Relaxed structures: CeO2

The outermost plane of O on both faces of a (111) film of CeO2 was replaced by S or Se. The film has 9 atoms in its cell. They relaxed, at the in-plane lattice that an earlier step gave it.

A (111) film of CeO2, about 9 Å thick, relaxed in PBEsol (VASP):
9
Lattice="3.817 0 0 -1.9085 3.3056 0 0 0 20.7911" pbc="T T F"
O 0 0 6.545
Ce 0 2.204 7.299
O 1.908 1.102 8.083
O 0 2.204 9.603
Ce 1.908 1.102 10.396
O 0 0 11.188
O 1.908 1.102 12.708
Ce 0 0 13.492
O 0 2.204 14.246

A (111) film of CeO2, about 9 Å thick, relaxed in MS0 (VASP):
9
Lattice="3.817 0 0 -1.9085 3.3056 0 0 0 20.7911" pbc="T T F"
O 0 0 6.501
Ce 0 2.204 7.267
O 1.908 1.102 8.061
O 0 2.204 9.593
Ce 1.908 1.102 10.396
O 0 0 11.198
O 1.908 1.102 12.73
Ce 0 0 13.524
O 0 2.204 14.29

A (111) film of CeO2, about 9 Å thick, relaxed in r2SCAN (our DFT code):
9
Lattice="3.817 0 0 -1.9085 3.3056 0 0 0 20.7911" pbc="T T F"
O 0 0 6.479
Ce 0 2.204 7.254
O 1.908 1.102 8.052
O 0 2.204 9.59
Ce 1.908 1.102 10.396
O 0 0 11.201
O 1.908 1.102 12.739
Ce 0 0 13.537
O 0 2.204 14.312

A (111) film of CeO2, about 9 Å thick, with S for the outermost O, relaxed in PBEsol (VASP):
9
Lattice="3.817 0 0 -1.9085 3.3056 0 0 0 20.6939" pbc="T T F"
S 0 0 5.689
Ce 0 2.204 7.236
O 1.908 1.102 7.975
O 0 2.204 9.572
Ce 1.908 1.102 10.347
O 0 0 11.122
O 1.908 1.102 12.719
Ce 0 0 13.458
S 0 2.204 15.005

A (111) film of CeO2, about 9 Å thick, with S for the outermost O, relaxed in MS0 (VASP):
9
Lattice="3.817 0 0 -1.9085 3.3056 0 0 0 20.6939" pbc="T T F"
S 0 0 5.636
Ce 0 2.204 7.199
O 1.908 1.102 7.95
O 0 2.204 9.562
Ce 1.908 1.102 10.347
O 0 0 11.132
O 1.908 1.102 12.744
Ce 0 0 13.495
S 0 2.204 15.058

A (111) film of CeO2, about 9 Å thick, with S for the outermost O, relaxed in r2SCAN (our DFT code):
9
Lattice="3.817 0 0 -1.9085 3.3056 0 0 0 20.6939" pbc="T T F"
S 0 0 5.614
Ce 0 2.204 7.185
O 1.908 1.102 7.942
O 0 2.204 9.558
Ce 1.908 1.102 10.347
O 0 0 11.136
O 1.908 1.102 12.752
Ce 0 0 13.509
S 0 2.204 15.08

A (111) film of CeO2, about 9 Å thick, with Se for the outermost O, relaxed in PBEsol (VASP):
9
Lattice="3.817 0 0 -1.9085 3.3056 0 0 0 20.6939" pbc="T T F"
Se 0 0 5.472
Ce 0 2.204 7.239
O 1.908 1.102 7.959
O 0 2.204 9.572
Ce 1.908 1.102 10.347
O 0 0 11.122
O 1.908 1.102 12.735
Ce 0 0 13.455
Se 0 2.204 15.222

A (111) film of CeO2, about 9 Å thick, with Se for the outermost O, relaxed in MS0 (VASP):
9
Lattice="3.817 0 0 -1.9085 3.3056 0 0 0 20.6939" pbc="T T F"
Se 0 0 5.425
Ce 0 2.204 7.201
O 1.908 1.102 7.934
O 0 2.204 9.563
Ce 1.908 1.102 10.347
O 0 0 11.131
O 1.908 1.102 12.759
Ce 0 0 13.493
Se 0 2.204 15.269

A (111) film of CeO2, about 9 Å thick, with Se for the outermost O, relaxed in r2SCAN (our DFT code):
9
Lattice="3.817 0 0 -1.9085 3.3056 0 0 0 20.6939" pbc="T T F"
Se 0 0 5.402
Ce 0 2.204 7.186
O 1.908 1.102 7.927
O 0 2.204 9.559
Ce 1.908 1.102 10.347
O 0 0 11.135
O 1.908 1.102 12.767
Ce 0 0 13.508
Se 0 2.204 15.292
